Relaxed structures: Sc4O

One point defect at a time was put into Sc4O: Sc vacancy (12-fold site); Sc vacancy (14-fold site); O interstitial. The perfect cell has 35 atoms. Its lattice was held, and the atoms relaxed.

Sc4O (Pm-3m), relaxed in r2SCAN:
{"group": "Pm-3m", "cell": {"a": 4.553}, "sites": [["O", "1b", 0.5, 0.5, 0.5], ["Sc", "1a", 0, 0, 0], ["Sc", "3c", 0, 0.5, 0.5]]}

A neutral Sc vacancy (12-fold site) in Sc4O (Pm-3m), 35-atom cell, relaxed in r2SCAN:
{"group": "R-3", "cell": {"a": 17.036, "c": 7.886}, "sites": [["O", "3b", 0, 0, 0.5], ["O", "18f", 0.0449, 0.2281, 0.159], ["Sc", "9e", 0, 0.5, 0], ["Sc", "18f", 0.0196, 0.1174, 0.3368], ["Sc", "18f", 0.0215, 0.6149, 0.344], ["Sc", "18f", 0.0463, 0.2404, 0.6582], ["Sc", "18f", 0.0699, 0.8586, 0.0046]]}

A neutral Sc vacancy (12-fold site) in Sc4O (Pm-3m), 35-atom cell, relaxed in PBEsol:
{"group": "R-3", "cell": {"a": 16.79, "c": 7.772}, "sites": [["O", "3b", 0, 0, 0.5], ["O", "18f", 0.046, 0.2315, 0.1622], ["Sc", "9e", 0, 0.5, 0], ["Sc", "18f", 0.0218, 0.1184, 0.3362], ["Sc", "18f", 0.0226, 0.6165, 0.3388], ["Sc", "18f", 0.0469, 0.2399, 0.6617], ["Sc", "18f", 0.0707, 0.8576, 0.0025]]}

A neutral Sc vacancy (14-fold site) in Sc4O (Pm-3m), 35-atom cell, relaxed in r2SCAN:
34
Lattice="4.553 -4.553 -4.553 -4.553 0 -9.106 9.106 4.553 0" pbc="T T T"
Sc -0.085 -4.338 -13.45
O 2.62 -2.403 -11.594
Sc 4.679 -2.378 -11.445
Sc 2.422 -0.01 -11.433
Sc 6.684 0.01 -11.332
O 6.486 2.403 -11.171
Sc 0.085 -0.215 -9.315
Sc 9.087 0.143 -9.233
Sc 2.432 -2.348 -9.101
Sc 4.536 -0.053 -9.104
Sc 2.276 2.276 -9.106
Sc 6.682 2.321 -9.015
O 6.856 -2.267 -6.867
Sc 0.014 -2.247 -6.921
Sc 2.343 -0.064 -6.86
Sc -2.188 -0.038 -6.901
O 2.276 -2.276 -6.829
Sc 6.829 0 -6.829
Sc 11.316 0.064 -6.799
O 2.311 2.198 -6.842
Sc 4.538 2.32 -6.774
O 6.803 2.267 -6.792
Sc 4.539 -2.306 -6.738
Sc 6.977 -2.321 -4.644
Sc 2.121 -2.205 -4.558
Sc 0 0 -4.553
Sc 9.123 0.053 -4.555
Sc 2.272 2.245 -4.562
Sc 6.834 2.308 -4.544
Sc 4.572 -0.143 -4.426
Sc 4.568 2.233 -2.331
O 6.795 2.355 -2.264
Sc 2.188 0.038 -2.205
Sc 8.98 2.378 -2.214

A neutral Sc vacancy (14-fold site) in Sc4O (Pm-3m), 35-atom cell, relaxed in PBEsol:
34
Lattice="4.4872 -4.4872 -4.4872 -4.4872 0 -8.9744 8.9744 4.4872 0" pbc="T T T"
Sc -0.039 -4.395 -13.379
O 2.513 -2.275 -11.261
Sc 4.589 -2.28 -11.247
Sc 2.295 -0.018 -11.237
Sc 6.679 0.018 -11.199
Sc 0.039 -0.092 -9.057
Sc 2.311 -2.259 -8.977
Sc 4.492 -0.018 -8.96
Sc 8.961 0.078 -9.028
Sc 2.244 2.244 -8.974
Sc 6.657 2.272 -8.938
Sc 0 -2.212 -6.764
Sc -2.212 -0.006 -6.758
Sc 4.487 -2.276 -6.698
O 6.741 -2.252 -6.741
O 2.244 -2.244 -6.731
Sc 2.285 -0.036 -6.728
Sc 6.731 0 -6.731
Sc 11.177 0.036 -6.734
O 2.279 2.227 -6.732
Sc 4.489 2.262 -6.705
O 6.721 2.252 -6.721
Sc 6.805 -2.272 -4.524
Sc 2.176 -2.228 -4.485
Sc 0 0 -4.487
Sc 8.97 0.018 -4.502
Sc 2.262 2.232 -4.485
Sc 6.712 2.255 -4.49
Sc 4.501 -0.078 -4.434
Sc 4.486 2.225 -2.269
Sc 2.212 0.006 -2.216
O 6.695 2.26 -2.242
Sc 8.873 2.28 -2.214
O 10.948 2.275 -2.2

A neutral O interstitial in Sc4O (Pm-3m), 35-atom cell, relaxed in r2SCAN:
36
Lattice="4.553 -4.553 -4.553 -4.553 0 -9.106 9.106 4.553 0" pbc="T T T"
Sc -0.006 -2.265 -11.413
O 2.274 -2.266 -11.36
Sc 4.548 -2.277 -11.363
Sc 2.326 0.023 -11.311
Sc 6.787 -0.003 -11.293
Sc 2.276 -2.276 -9.106
Sc -0.009 0.019 -9.094
Sc 4.557 0.017 -9.088
Sc 9.102 -0.017 -9.124
Sc 6.818 2.348 -9.097
Sc 2.267 2.363 -9.093
O 2.279 -2.287 -6.852
O 6.85 -2.305 -6.85
Sc 2.259 0.016 -6.894
Sc 6.872 0.003 -6.919
Sc 11.333 -0.023 -6.901
Sc 0.005 -2.276 -6.849
Sc 4.559 -2.288 -6.799
Sc -2.259 -0.016 -6.765
O 2.289 2.276 -6.818
Sc 4.553 2.276 -6.829
O 6.817 2.277 -6.841
Sc 2.313 -2.287 -4.558
O 4.553 -2.276 -4.553
Sc 4.575 -0.105 -4.578
Sc 0.009 -0.019 -4.565
Sc 9.106 0 -4.553
Sc 2.287 2.205 -4.562
Sc 6.839 2.19 -4.566
Sc 4.531 -4.448 -4.528
Sc 6.793 -2.266 -4.548
O 2.256 -2.248 -2.256
Sc 2.276 0 -2.276
Sc 4.562 2.221 -2.292
O 6.829 2.276 -2.276
Sc 9.097 2.332 -2.261

A neutral O interstitial in Sc4O (Pm-3m), 35-atom cell, relaxed in PBEsol:
36
Lattice="4.4872 -4.4872 -4.4872 -4.4872 0 -8.9744 8.9744 4.4872 0" pbc="T T T"
Sc 0 -2.237 -11.253
O 2.245 -2.238 -11.202
Sc 4.487 -2.241 -11.208
Sc 2.28 0.02 -11.163
Sc 6.698 -0.003 -11.156
Sc 2.244 -2.244 -8.974
Sc -0.007 0.013 -8.969
Sc 4.489 0.022 -8.959
Sc 8.972 -0.022 -8.99
Sc 2.235 2.303 -8.967
Sc 6.736 2.289 -8.964
Sc 2.22 0.017 -6.778
Sc 6.764 0.003 -6.792
Sc 11.182 -0.02 -6.786
Sc 4.487 -2.25 -6.696
O 6.741 -2.26 -6.742
Sc 0 -2.247 -6.741
O 2.242 -2.249 -6.746
Sc -2.22 -0.017 -6.683
O 2.251 2.248 -6.728
Sc 4.487 2.244 -6.731
O 6.724 2.24 -6.734
Sc 4.478 -4.405 -4.471
Sc 2.283 -2.252 -4.492
O 4.487 -2.244 -4.487
Sc 6.692 -2.235 -4.482
Sc 4.497 -0.083 -4.503
Sc 0.007 -0.013 -4.493
Sc 8.974 0 -4.487
Sc 2.239 2.198 -4.498
Sc 6.739 2.185 -4.494
Sc 4.493 2.209 -2.25
O 2.233 -2.227 -2.232
Sc 2.244 0 -2.244
O 6.731 2.244 -2.244
Sc 8.968 2.278 -2.237
